Relaxed structures: Bi2O2ClBr

One point defect at a time was put into a sheet of strained Bi2O2ClBr: Br-on-Cl antisite; Br vacancy. The perfect cell has 24 atoms. Its lattice was held, and the atoms relaxed.

A sheet of Bi2O2ClBr, under -2% of biaxial strain in its plane, relaxed in PBEsol (GPAW):
24
Lattice="7.5883 0 0 0 7.5883 0 0 0 18.41" pbc="T T F"
Br 1.897 1.897 6.404
Br 5.691 1.897 6.404
Br 1.897 5.691 6.404
Br 5.691 5.691 6.404
Bi 0 0 8.027
Bi 3.794 0 8.027
Bi 0 3.794 8.027
Bi 3.794 3.794 8.027
O 1.897 0 9.321
O 5.691 0 9.321
O 0 1.897 9.321
O 3.794 1.897 9.321
O 1.897 3.794 9.321
O 5.691 3.794 9.321
O 0 5.691 9.321
O 3.794 5.691 9.321
Bi 1.897 1.897 10.614
Bi 5.691 1.897 10.614
Bi 1.897 5.691 10.614
Bi 5.691 5.691 10.614
Cl 0 0 12.004
Cl 3.794 0 12.004
Cl 0 3.794 12.004
Cl 3.794 3.794 12.004

A neutral Br-on-Cl antisite in a sheet of Bi2O2ClBr, under -2% of biaxial strain in its plane, 24-atom cell, relaxed in PBEsol (GPAW):
24
Lattice="7.5883 0 0 0 7.5883 0 0 0 18.41" pbc="T T F"
Br 1.895 1.895 6.394
Br 5.693 1.895 6.394
Br 1.895 5.693 6.394
Br 5.693 5.693 6.394
Bi 0 0 8.021
Bi 3.794 0 8.02
Bi 0 3.794 8.02
Bi 3.794 3.794 8.009
O 1.895 0 9.318
O 5.693 0 9.318
O 0 1.895 9.318
O 3.794 1.898 9.305
O 1.898 3.794 9.305
O 5.69 3.794 9.305
O 0 5.693 9.318
O 3.794 5.69 9.305
Bi 1.902 1.902 10.604
Bi 5.686 1.902 10.604
Bi 1.902 5.686 10.604
Bi 5.686 5.686 10.604
Cl 3.794 0 11.99
Cl 0 3.794 11.99
Cl 3.794 3.794 12.002
Br 0 0 12.231

A neutral Br vacancy in a sheet of Bi2O2ClBr, under -2% of biaxial strain in its plane, 24-atom cell, spin-polarized, relaxed in PBEsol (GPAW):
23
Lattice="7.5883 0 0 0 7.5883 0 0 0 18.41" pbc="T T F"
Br 5.691 1.897 6.37
Br 1.897 5.691 6.37
Br 5.691 5.691 6.447
Bi 0.025 0.025 8.031
Bi 3.769 0.025 8.031
Bi 0.025 3.769 8.031
Bi 3.769 3.769 8.031
O 5.691 0.016 9.287
O 5.691 3.778 9.287
O 0.016 5.691 9.287
O 3.778 5.691 9.287
O 1.897 0.006 9.352
O 0.006 1.897 9.352
O 3.789 1.897 9.352
O 1.897 3.789 9.352
Bi 5.691 1.897 10.626
Bi 1.897 5.691 10.626
Bi 5.691 5.691 10.568
Bi 1.897 1.897 10.651
Cl 3.809 3.809 12.009
Cl 7.573 3.809 12.009
Cl 3.809 7.573 12.009
Cl 7.573 7.573 12.009
